Relaxed structures: Y2Ir3Rh

In Y2Ir3Rh, a fraction x of the Ir atoms was replaced by Co. Every composition used one cell of 6 atoms with 3 of these sites, and the atoms and the lattice relaxed.

Y2Ir3Rh (R-3m), relaxed in SOGGA11 (VASP):
{"group": "R-3m", "cell": {"a": 5.35, "c": 13.078}, "sites": [["Ir", "9d", 0, 0.5, 0.5], ["Rh", "3a", 0, 0, 0], ["Y", "6c", 0, 0, 0.3756]]}

Y2Ir3Rh (R-3m), relaxed in LDA (VASP):
{"group": "R-3m", "cell": {"a": 5.268, "c": 12.863}, "sites": [["Ir", "9d", 0, 0.5, 0.5], ["Rh", "3a", 0, 0, 0], ["Y", "6c", 0, 0, 0.3754]]}

Y2Ir3Rh (R-3m), relaxed in HSE06 (our DFT code):
{"group": "R-3m", "cell": {"a": 5.305, "c": 12.984}, "sites": [["Ir", "9d", 0, 0.5, 0.5], ["Rh", "3a", 0, 0, 0], ["Y", "6c", 0, 0, 0.3756]]}

Y2CoIr2Rh (C2/m), relaxed in SOGGA11 (VASP):
{"group": "C2/m", "cell": {"a": 8.887, "b": 5.37, "c": 5.205, "beta": 122.96}, "sites": [["Co", "2c", 0, 0, 0.5], ["Ir", "4f", 0.25, 0.25, 0.5], ["Rh", "2a", 0, 0, 0], ["Y", "4i", 0.1256, 0.5, 0.8714]]}

Y2CoIr2Rh (C2/m), relaxed in LDA (VASP):
{"group": "C2/m", "cell": {"a": 8.682, "b": 5.269, "c": 5.092, "beta": 122.84}, "sites": [["Co", "2c", 0, 0, 0.5], ["Ir", "4f", 0.25, 0.25, 0.5], ["Rh", "2a", 0, 0, 0], ["Y", "4i", 0.1258, 0.5, 0.8727]]}

Y2CoIr2Rh (C2/m), relaxed in HSE06 (our DFT code):
{"group": "C2/m", "cell": {"a": 8.775, "b": 5.304, "c": 5.149, "beta": 122.79}, "sites": [["Co", "2c", 0, 0, 0.5], ["Ir", "4f", 0.25, 0.25, 0.5], ["Rh", "2a", 0, 0, 0], ["Y", "4i", 0.1255, 0.5, 0.8713]]}

Y2Co2IrRh (C2/m), spin-polarized, not the ground state, relaxed in r2SCAN (our DFT code) (doubtful):
{"group": "C2/m", "cell": {"a": 9.113, "b": 4.977, "c": 5.601, "beta": 127.47}, "sites": [["Co", "4f", 0.25, 0.25, 0.5], ["Ir", "2c", 0, 0, 0.5], ["Rh", "2a", 0, 0, 0], ["Y", "4i", 0.1183, 0.5, 0.8676]]}

Y2Co3Rh (R-3m), spin-polarized, not the ground state, relaxed in SOGGA11 (VASP) (doubtful):
{"group": "R-3m", "cell": {"a": 5.061, "c": 13.532}, "sites": [["Co", "9d", 0, 0.5, 0.5], ["Rh", "3a", 0, 0, 0], ["Y", "6c", 0, 0, 0.3796]]}

Y2Co3Rh (R-3m), spin-polarized, not the ground state, relaxed in r2SCAN (our DFT code) (doubtful):
{"group": "R-3m", "cell": {"a": 4.934, "c": 13.854}, "sites": [["Co", "9d", 0, 0.5, 0.5], ["Rh", "3a", 0, 0, 0], ["Y", "6c", 0, 0, 0.3832]]}

Y2Co3Rh (R-3m), spin-polarized, not the ground state, relaxed in LDA (SIESTA) (doubtful):
{"group": "R-3m", "cell": {"a": 4.909, "c": 12.544}, "sites": [["Co", "9d", 0, 0.5, 0.5], ["Rh", "3a", 0, 0, 0], ["Y", "6c", 0, 0, 0.3779]]}
